Relaxed structures: RuSb2

Films of RuSb2 with (100) faces were cut to different thicknesses. Each has the bulk's composition, and bare surfaces. The in-plane lattice was held at the bulk's, and all atoms relaxed.

The (100) surface of RuSb2 (Pnnm), 6.0 Å film, relaxed in PBE (VASP):
6
Lattice="6.7437 0 0 0 3.2231 0 0 0 18.2057" pbc="T T F"
Sb 1.059 1.612 6.495
Ru 3.312 1.612 7.71
Sb 5.744 1.612 8.733
Sb 2.372 0 9.472
Ru 6.684 0 10.495
Sb 4.431 0 11.711

The (100) surface of RuSb2 (Pnnm), 9.0 Å film, relaxed in PBE (VASP):
9
Lattice="6.7437 0 0 0 3.2231 0 0 0 21.2149" pbc="T T F"
Sb 1.092 1.612 6.473
Ru 3.333 1.612 7.721
Sb 5.808 1.612 8.677
Sb 2.387 0 9.475
Ru 0 0 10.607
Sb 4.357 0 11.74
Sb 0.936 1.612 12.538
Ru 3.411 1.612 13.493
Sb 5.652 1.612 14.742

The (100) surface of RuSb2 (Pnnm), 12.0 Å film, relaxed in PBE (VASP):
12
Lattice="6.7437 0 0 0 3.2231 0 0 0 24.224" pbc="T T F"
Sb 1.054 1.612 6.487
Ru 3.313 1.612 7.709
Sb 5.775 1.612 8.699
Sb 2.389 0 9.469
Ru 6.741 0 10.625
Sb 4.331 0 11.702
Sb 0.959 1.612 12.522
Ru 3.369 1.612 13.599
Sb 5.761 1.612 14.755
Sb 2.403 0 15.525
Ru 6.685 0 16.515
Sb 4.425 0 17.737

The (100) surface of RuSb2 (Pnnm), 15.0 Å film, relaxed in PBE (VASP):
15
Lattice="6.7437 0 0 0 3.2231 0 0 0 27.2331" pbc="T T F"
Sb 1.069 1.612 6.485
Ru 3.325 1.612 7.716
Sb 5.787 1.612 8.693
Sb 2.4 0 9.475
Ru 0.007 0 10.619
Sb 4.348 0 11.712
Sb 0.955 1.612 12.521
Ru 3.372 1.612 13.617
Sb 5.789 1.612 14.712
Sb 2.395 0 15.521
Ru 6.736 0 16.614
Sb 4.344 0 17.758
Sb 0.957 1.612 18.54
Ru 3.419 1.612 19.518
Sb 5.675 1.612 20.748
